Trigonal ZnMnTe2 from first principles

ZnMnTe2 was derived from CdMnTe2 (P312; itself made from MnTe by substitution) by replacing Cd by Zn.

The geometry is from PBE (VASP, 500 eV cutoff) under symmetry constraints. Single-point runs followed with LDA (GPAW). Values from the machine-learned potential SevenNet-l3i5 follow a separate relaxation.

Computing times, on virtual CPUs of a shared server
Method | k-points | One run
PBE (VASP) | 5×5×5 | not given
LDA (GPAW) | 5×5×5 | 3.4 min on 6 CPUs
SevenNet-l3i5 | n/a | under 1 s on 1 CPU
One run is the wall time to compute the 12-atom cell from scratch, at fixed geometry with those k-points, plus any analysis of its bands, orbitals and charges, which differs between methods.

The density of states is a broadened average over interpolated bands, and can be 20% or more from the value at the Fermi level itself. The formation energy's elemental references include antiferromagnetic fcc Mn. Bulk ZnMnTe2 was computed with parallel spins. At its relaxed geometry under PBE, the lower of two antiparallel starts ends about 105 meV per magnetic atom lower, so the moment, gap and stability given are not the ground state's.

The crystal is trigonal, P312 (No. 149), with a = 7.133 Å, c = 6.556 Å. Its sites are Mn 1c (1/3, 2/3, 0), 1d (1/3, 2/3, 1/2), 1f (2/3, 1/3, 1/2); Zn 1a (0, 0, 0), 1b (0, 0, 1/2), 1e (2/3, 1/3, 0); Te 6l (0.0027, 0.6644, 0.251).

Property | PBE | SevenNet-l3i5 | LDA
Formation energy (eV/atom) | −0.116 | −0.118 | n/a
Spin moment per atom (μB) | 1.11 | n/a | 1.06
Volume per atom (Å³) | 24.07 | 24.17 | n/a
Bulk modulus (GPa) | n/a | 45 | n/a
Density of states within 0.4 eV of E_F (states/eV per atom) | 0.50 | n/a | 0.58

It has no band gap in PBE, and the states at the Fermi level are mainly Mn d and Te p.

A sample of this composition has been made, with a cell that fits F-43m (Hatt et al., 2024).

At 0 K, SevenNet-l3i5 finds it unstable, with imaginary vibration at the zone centre (down to 41i cm⁻¹).